Crystal record: Be4CdTe5 (I-4m2)

The starting structure is a calculated one, made by putting other elements into a structure from the Materials Project or the Crystallography Open Database and relaxing it with the learned potential PET-OMat.

How was it computed?
HSE06: hybrid DFT (our DFT code), gave the structure
r2SCAN: meta-GGA DFT (our DFT code), relaxed for itself
PET-OMat-S: machine-learned potential, relaxed for itself

Computing times, on virtual CPUs of a shared Intel Xeon server
Method | k-points | One run
HSE06 (our DFT code) | 4×4×4 | 3.3 min on 2 CPUs
r2SCAN (our DFT code) | 6×6×6 | 2 min on 1 CPU
r2SCAN+rVV10 (VASP) | 6×6×6 | not given
M11-L (VASP) | 6×6×6 | not given
HISS (our DFT code) | 4×4×4 | 3 min on 2 CPUs
PET-OMat-S | n/a | under 1 s on 1 CPU
One run is the wall time to compute the 10-atom cell from scratch, at fixed geometry with those k-points, plus any analysis of its bands, orbitals and charges, which differs between methods. Semilocal runs correct the energies, forces and stresses of HSE06 (our DFT code) and HISS (our DFT code) for a coarse k-mesh, and a single run's time leaves them out.

Spin-orbit coupling is left out of the properties listed below, though the crystal holds Te. The HSE06 k-mesh is coarse, which can put its gap about 0.05 eV off. A review of the runs doubts the band gap from M11-L (VASP), as the k-points may have missed a band edge, or a crossing of bands.

What does the calculation predict?
Property | HSE06 | r2SCAN | PET-OMat-S
Band gap (eV) | 2.48 | 2.17 | n/a
Formation energy (eV/atom) | −0.480 | −0.449 | −0.361
Volume per atom (Å³) | 24.60 | 24.88 | 25.12
Bulk modulus (GPa) | n/a | n/a | 50
Harmonic-mean electron mass (m_e) | n/a | 0.382 | n/a

In HSE06 the gap is direct. The tight-binding model GFN1-xTB disagrees on the bulk modulus, giving 76 GPa.

What is known of its stability?
At 0 K, HSE06 finds no imaginary vibration at the zone centre.

Where are the atoms?
The crystal is tetragonal (I-4m2). Its primitive cell in extended XYZ format, in Å:
10
Lattice="0 -2.8811 2.8811 0 2.8811 2.8811 -14.8175 -2.8811 0" pbc="T T T"
Be -8.791 0 2.881
Be -6.027 -2.881 2.881
Be -3.254 0 2.881
Be -11.563 -2.881 2.881
Cd 0 0 0
Te -7.409 -1.441 1.441
Te -12.918 -1.441 1.441
Te -1.9 -1.441 1.441
Te -10.174 -1.441 4.322
Te -4.643 -1.441 4.322